Relaxed structures: In2NP

The amount of Sn in In2NP was varied, by putting it in place of one P atom (site 3 of 4) in cells of 48 and 16 atoms. In each cell the atoms and the lattice relaxed.

In2NP (P3m1), relaxed in r2SCAN+D3(BJ)-ATM:
{"group": "P3m1", "cell": {"a": 3.832, "c": 25.34}, "sites": [["In", "1a", 0, 0, 0.1284], ["In", "1a", 0, 0, 0.3784], ["In", "1a", 0, 0, 0.6281], ["In", "1a", 0, 0, 0.8776], ["In", "1b", "1/3", "2/3", 0.2367], ["In", "1b", "1/3", "2/3", 0.5216], ["In", "1b", "1/3", "2/3", 0.7349], ["In", "1b", "1/3", "2/3", 0.9857], ["N", "1a", 0, 0, 0.5431], ["N", "1b", "1/3", "2/3", 0.1514], ["N", "1b", "1/3", "2/3", 0.6491], ["N", "1b", "1/3", "2/3", 0.9003], ["P", "1a", 0, 0, 0.028], ["P", "1a", 0, 0, 0.2791], ["P", "1a", 0, 0, 0.777], ["P", "1b", "1/3", "2/3", 0.4205]]}

Sn substituting for P (site 3 of 4) in In2NP (P3m1), 8.33% Sn, relaxed in r2SCAN:
{"group": "P31m", "cell": {"a": 6.66, "c": 25.734}, "sites": [["In", "1a", 0, 0, 0.2334], ["In", "1a", 0, 0, 0.536], ["In", "1a", 0, 0, 0.7343], ["In", "1a", 0, 0, 0.9847], ["In", "2b", "1/3", "2/3", 0.2312], ["In", "2b", "1/3", "2/3", 0.5257], ["In", "2b", "1/3", "2/3", 0.7388], ["In", "2b", "1/3", "2/3", 0.9844], ["In", "3c", 0, 0.6547, 0.3715], ["In", "3c", 0, 0.6577, 0.6327], ["In", "3c", 0, 0.6674, 0.1248], ["In", "3c", 0, 0.6678, 0.8777], ["N", "1a", 0, 0, 0.1493], ["N", "1a", 0, 0, 0.6481], ["N", "1a", 0, 0, 0.9004], ["N", "2b", "1/3", "2/3", 0.1477], ["N", "2b", "1/3", "2/3", 0.6538], ["N", "2b", "1/3", "2/3", 0.9], ["N", "3c", 0, 0.6575, 0.5484], ["P", "2b", "1/3", "2/3", 0.4204], ["P", "3c", 0, 0.6633, 0.2744], ["P", "3c", 0, 0.6666, 0.0259], ["P", "3c", 0, 0.671, 0.7781], ["Sn", "1a", 0, 0, 0.429]]}

Sn substituting for P (site 3 of 4) in In2NP (P3m1), 8.33% Sn, relaxed in PBEsol:
{"group": "P31m", "cell": {"a": 6.614, "c": 25.745}, "sites": [["In", "1a", 0, 0, 0.2332], ["In", "1a", 0, 0, 0.5362], ["In", "1a", 0, 0, 0.7335], ["In", "1a", 0, 0, 0.9843], ["In", "2b", "1/3", "2/3", 0.231], ["In", "2b", "1/3", "2/3", 0.5252], ["In", "2b", "1/3", "2/3", 0.7384], ["In", "2b", "1/3", "2/3", 0.984], ["In", "3c", 0, 0.6554, 0.3711], ["In", "3c", 0, 0.6576, 0.6325], ["In", "3c", 0, 0.6675, 0.1253], ["In", "3c", 0, 0.6678, 0.878], ["N", "1a", 0, 0, 0.1493], ["N", "1a", 0, 0, 0.6479], ["N", "1a", 0, 0, 0.9005], ["N", "2b", "1/3", "2/3", 0.1476], ["N", "2b", "1/3", "2/3", 0.6539], ["N", "2b", "1/3", "2/3", 0.8999], ["N", "3c", 0, 0.6579, 0.5483], ["P", "2b", "1/3", "2/3", 0.4205], ["P", "3c", 0, 0.6632, 0.2746], ["P", "3c", 0, 0.6665, 0.0264], ["P", "3c", 0, 0.6717, 0.7786], ["Sn", "1a", 0, 0, 0.4295]]}

Sn substituting for P (site 3 of 4) in In2NP (P3m1), 8.33% Sn, relaxed in r2SCAN+D3(BJ)-ATM:
{"group": "P31m", "cell": {"a": 6.636, "c": 25.659}, "sites": [["In", "1a", 0, 0, 0.2333], ["In", "1a", 0, 0, 0.5364], ["In", "1a", 0, 0, 0.734], ["In", "1a", 0, 0, 0.9847], ["In", "2b", "1/3", "2/3", 0.2312], ["In", "2b", "1/3", "2/3", 0.5255], ["In", "2b", "1/3", "2/3", 0.7389], ["In", "2b", "1/3", "2/3", 0.9843], ["In", "3c", 0, 0.6553, 0.3715], ["In", "3c", 0, 0.6573, 0.6327], ["In", "3c", 0, 0.6674, 0.1248], ["In", "3c", 0, 0.6678, 0.8777], ["N", "1a", 0, 0, 0.1492], ["N", "1a", 0, 0, 0.6478], ["N", "1a", 0, 0, 0.9004], ["N", "2b", "1/3", "2/3", 0.1476], ["N", "2b", "1/3", "2/3", 0.6539], ["N", "2b", "1/3", "2/3", 0.8998], ["N", "3c", 0, 0.6573, 0.5484], ["P", "2b", "1/3", "2/3", 0.4206], ["P", "3c", 0, 0.6633, 0.2746], ["P", "3c", 0, 0.6665, 0.026], ["P", "3c", 0, 0.6714, 0.7782], ["Sn", "1a", 0, 0, 0.4294]]}

Sn substituting for P (site 3 of 4) in In2NP (P3m1), 25% Sn, spin-polarized, relaxed in r2SCAN:
16
Lattice="3.8355 0 0 -1.9178 -3.3216 0 0 0 -26.4145" pbc="T T T"
In 0 -2.214 -25.96
N 0 -2.214 -23.789
In 0 0 -23.208
P 0 0 -20.648
In 0 -2.214 -19.591
N 0 -2.214 -17.396
In 0 0 -16.891
N 0 0 -14.713
In 0 -2.214 -14.201
Sn 0 -2.214 -11.277
In 0 0 -9.507
P 0 0 -7.02
In 0 -2.214 -5.92
N 0 -2.214 -3.767
In 0 0 -3.155
P 0 0 -0.615

Sn substituting for P (site 3 of 4) in In2NP (P3m1), 25% Sn, spin-polarized, relaxed in PBEsol:
16
Lattice="3.8111 0 0 -1.9055 -3.3005 0 0 0 -26.3962" pbc="T T T"
In 0 -2.2 -25.935
N 0 -2.2 -23.771
In 0 0 -23.194
P 0 0 -20.644
In 0 -2.2 -19.574
N 0 -2.2 -17.388
In 0 0 -16.878
N 0 0 -14.701
In 0 -2.2 -14.186
Sn 0 -2.2 -11.28
In 0 0 -9.494
P 0 0 -7.015
In 0 -2.2 -5.909
N 0 -2.2 -3.759
In 0 0 -3.156
P 0 0 -0.621

Sn substituting for P (site 3 of 4) in In2NP (P3m1), 25% Sn, spin-polarized, relaxed in r2SCAN+D3(BJ)-ATM:
16
Lattice="3.8216 0 0 -1.9108 -3.3096 0 0 0 -26.3391" pbc="T T T"
In 0 -2.206 -25.885
N 0 -2.206 -23.719
In 0 0 -23.142
P 0 0 -20.591
In 0 -2.206 -19.531
N 0 -2.206 -17.342
In 0 0 -16.839
N 0 0 -14.666
In 0 -2.206 -14.154
Sn 0 -2.206 -11.249
In 0 0 -9.484
P 0 0 -7.006
In 0 -2.206 -5.905
N 0 -2.206 -3.757
In 0 0 -3.148
P 0 0 -0.617
